Crystal record: Bi2Sb2Ga2Te9 (C2/m)

The starting structure is that of Bi2Te3 (R-3m), with 1/3 of the Bi replaced by Ga and 1/3 of the Bi replaced by Sb in one ordered arrangement.

The geometry is from r2SCAN+rVV10 (our DFT code, 500 eV cutoff) under symmetry constraints. Single-point runs followed with LDA (VASP) and SG4 (VASP). Values from rVV10 (our DFT code) follow a separate relaxation.

Computing times, on virtual CPUs of a shared AMD EPYC server
Method | k-points | One run
r2SCAN+rVV10 (our DFT code) | 7×7×7 | 87 s on 8 CPUs
r2SCAN+rVV10 (VASP) | 7×7×7 | not given
rVV10 (our DFT code) | 7×7×7 | 2.8 min on 4 CPUs
LDA (VASP) | 7×7×7 | not given
SG4 (VASP) | 7×7×7 | not given
r2SCAN+SOC (our DFT code) | 7×7×7 | 3.3 min on 16 CPUs
One run is the wall time to compute the 15-atom cell from scratch, at fixed geometry with those k-points, plus any analysis of its bands, orbitals and charges, which differs between methods.

SG4 is a GGA for solids, built on the semiclassical atom's expansion to fourth order. The density of states is a broadened average over interpolated bands, and can be 20% or more from the value at the Fermi level itself.

Property | Method and value
Formation energy (eV/atom) | r2SCAN+rVV10 gives −0.189, rVV10 gives −0.150
Volume per atom (Å³) | r2SCAN+rVV10 gives 32.13, rVV10 gives 33.24
Density of states within 0.4 eV of E_F (states/eV per atom) | r2SCAN+rVV10 gives 0.18, rVV10 gives 0.35, LDA gives 0.27, SG4 gives 0.25

It has no band gap in r2SCAN+rVV10, and the states at the Fermi level are mainly Te p.

The crystal is monoclinic, C2/m (No. 12), with a = 20.983 Å, b = 4.180 Å, c = 13.973 Å, β = 128.1°. Its sites are Ga 4i (0.3806, 0, 0.5509); Sb 4i (0.6940, 0, 0.2070); Te 4i (0.1310, 0, 0.5900), 4i (0.1612, 0, 0.3493), 4i (0.2161, 0, 0.0809), 4i (0.4565, 0, 0.2834), 2b (0, 1/2, 0); Bi 4i (0.0272, 0, 0.8570).